Crystal record: TiMnIrRu (P42/mmc)

TiMnIrRu was modelled from TiMnIrCo (F-43m) by replacing Co by Ru, then rearranging the Ti and Mn atoms into a pattern of space group P42/mmc.

We optimised the atoms and lattice with plane-wave r2SCAN in our DFT code, keeping the symmetry. We then ran PBEsol+SOC (VASP) on the result. For comparison we relaxed it with the hybrid HSE06 (our DFT code) and PBEsol (our DFT code).

Computing times, on virtual CPUs of a shared Intel Xeon server
Method | k-points | One run
r2SCAN (our DFT code) | 10×10×7 | 3 min on 1 CPU
PBEsol (our DFT code) | 10×10×7 | 3 min on 1 CPU
PBEsol+SOC (VASP) | 10×10×7 | not given
MS1 (VASP) | 10×10×7 | not given
r2SCAN+rVV10 (our DFT code) | 10×10×7 | 3 min on 1 CPU
HSE06 (our DFT code) | 8×8×6 | 2.4 min on 12 CPUs
HSE03 (our DFT code) | 8×8×6 | 84 s on 12 CPUs
PBEsol+DMFT (w2dynamics) | 10×10×6 | not given
One run is the wall time to compute the 8-atom cell from scratch, at fixed geometry with those k-points, plus any analysis of its bands, orbitals and charges, which differs between methods. DMFT's k-points and times are for primitive cells, which can have fewer atoms, and one run covers its bands and all the iterations of its loop.

r2SCAN tends to overstate a metal's moments. The formation energy's elemental references include antiferromagnetic fcc Mn. HSE06 tends to make a metal's bands too wide and its moments too large, so a GGA is often nearer to measurement. The density of states is a broadened average over interpolated bands, and can be 20% or more from the value at the Fermi level itself. The spins were started parallel, and another order may lie lower.

The crystal is tetragonal (P42/mmc). Its primitive cell in fractional coordinates:
a, b, c = 4.267, 4.267, 6.213 Å; α, β, γ = 90°, 90°, 90°
Ti 0 0 0
Ti 0 0 0.5
Mn 0.5 0.5 0.5
Mn 0.5 0.5 0
Ru 0.5 0 0.75
Ru 0 0.5 0.25
Ir 0.5 0 0.25
Ir 0 0.5 0.75

At 0 K, PBEsol finds no imaginary vibration at the zone centre.

Property | Method and value
Formation energy (eV/atom) | r2SCAN gives −0.660, HSE06 gives −0.710, PBEsol gives −0.450
Spin moment per atom (μB) | r2SCAN gives 1.01, HSE06 gives 1.03, PBEsol gives 0.96, PBEsol+SOC gives 0.97
Volume per atom (Å³) | r2SCAN gives 14.14, HSE06 gives 14.19, PBEsol gives 13.71
Bulk modulus (GPa) | r2SCAN gives 227, PBEsol gives 241
Density of states at E_F (states/eV per atom) | r2SCAN gives 0.47, HSE06 gives 0.37, PBEsol gives 0.50, PBEsol+SOC gives 0.55
Shear modulus (GPa) | r2SCAN gives 114, PBEsol gives 113

It has no band gap in r2SCAN. It has none in HSE06 or HSE03 either. Dynamical mean-field theory (PBEsol+DMFT in w2dynamics; U = 6 eV and J = 0.76 eV on Mn d; U = 4.7 eV and J = 0.62 eV on Ru d; U = 3.7 eV and J = 0.57 eV on Ti d) describes the paramagnet at 600 K. Such results depend on U and J. The paramagnet is a bad metal, in which d electrons of Mn scatter too strongly to form quasiparticles, so it has no mass enhancement. It has unscreened d moments of up to 3.5 μB.